Relaxed structures: PdNiSi2

One point defect at a time was put into PdNiSi2: Ni-on-Si antisite (6-fold site); Ni vacancy; Pd interstitial. The perfect cell has 32 atoms. Its lattice was held, and the atoms relaxed.

A neutral Ni-on-Si antisite (6-fold site) in PdNiSi2 (P21/m), 32-atom cell, relaxed in PBE:
32
Lattice="-5.3947 0 5.9006 5.4405 0 5.943 -5.4176 6.8271 -0.0212" pbc="T T T"
Pd -5.426 5.896 1.181
Ni -2.727 2.56 1.805
Si 1.114 0.839 2.49
Si -4.457 4.109 2.584
Si -1.087 2.56 3.416
Si -6.506 5.918 3.388
Ni 2.734 0.771 4.091
Ni -2.656 0.863 4.065
Ni -2.656 4.258 4.065
Pd 0.007 0.806 4.725
Pd 0.007 4.315 4.725
Pd -5.297 4.37 4.858
Si 1.926 2.56 5.314
Si -3.595 2.56 5.44
Si -8.964 5.96 5.452
Si -3.546 5.987 5.473
Si -7.214 4.257 6.325
Si -1.806 0.869 6.416
Si 3.622 0.863 6.367
Si -1.806 4.251 6.416
Pd 0.082 2.56 6.912
Pd -5.435 2.56 7.066
Pd -5.403 6.051 7.103
Ni -2.765 2.56 7.693
Ni -8.15 5.918 7.725
Ni -2.733 6.029 7.747
Si -4.281 4.281 8.391
Si 0.984 1.011 8.527
Ni -0.917 2.56 9.293
Si -6.483 6.029 9.31
Ni -2.661 4.349 9.991
Pd 0.144 0.751 10.801

A neutral Ni vacancy in PdNiSi2 (P21/m), 32-atom cell, relaxed in PBE:
31
Lattice="-5.3947 0 5.9006 5.4405 0 5.943 -5.4176 6.8271 -0.0212" pbc="T T T"
Pd -5.427 6.043 1.145
Ni -2.752 2.594 1.86
Si -4.345 4.281 2.477
Si 1.307 0.853 2.598
Si -1.104 2.588 3.423
Si -6.522 5.946 3.402
Ni -2.649 0.853 4.108
Ni -2.669 4.371 4.078
Pd 0.047 0.853 4.737
Pd -5.383 4.244 4.742
Pd 0.035 4.289 4.763
Si 1.869 2.437 5.438
Si -3.55 2.605 5.426
Si -8.968 5.929 5.405
Si -3.549 6.097 5.417
Si -7.215 4.231 6.348
Si -1.83 0.853 6.405
Si 3.58 0.853 6.373
Si -1.797 4.303 6.37
Pd -5.405 2.491 7.067
Pd 0.011 2.535 7.075
Pd -5.407 5.999 7.053
Ni -2.715 2.612 7.712
Ni -8.132 5.922 7.691
Ni -2.729 5.94 7.782
Si 1.156 0.853 8.442
Si -4.322 4.253 8.398
Si -1.112 2.515 9.349
Si -6.529 6.019 9.328
Ni -2.646 4.163 10
Pd 0.041 0.853 10.652

A neutral Pd interstitial in PdNiSi2 (P21/m), 32-atom cell, relaxed in PBE:
33
Lattice="-5.3947 0 5.9006 5.4405 0 5.943 -5.4176 6.8271 -0.0212" pbc="T T T"
Pd -5.524 6.033 1.104
Ni -2.834 2.586 1.798
Si 0.99 0.978 2.523
Si -4.416 4.282 2.492
Si -6.518 6.014 3.368
Si -1.278 2.474 3.512
Ni -2.716 0.806 4.049
Ni 2.705 1.012 4.09
Ni -2.787 4.321 4.169
Pd 0.029 0.924 4.735
Pd -5.429 4.321 4.714
Pd 0.011 4.265 4.799
Si -9.083 5.971 5.33
Si -3.572 2.568 5.407
Si -3.564 6.077 5.416
Si 1.811 2.644 5.473
Si -7.276 4.281 6.237
Si -1.838 0.94 6.289
Si 3.555 0.933 6.386
Si -1.865 4.31 6.38
Pd -5.405 2.513 6.939
Pd -5.385 6.157 6.947
Pd -0.056 2.581 7.064
Ni -2.744 2.591 7.732
Ni -2.737 6.027 7.731
Pd -8.231 6.113 7.721
Ni -6.47 4.321 8.321
Si -4.235 4.324 8.296
Si 1.096 0.892 8.415
Si -1.079 2.612 9.306
Si -6.627 6.121 9.539
Ni -2.661 4.295 9.942
Pd 0.045 0.922 10.662
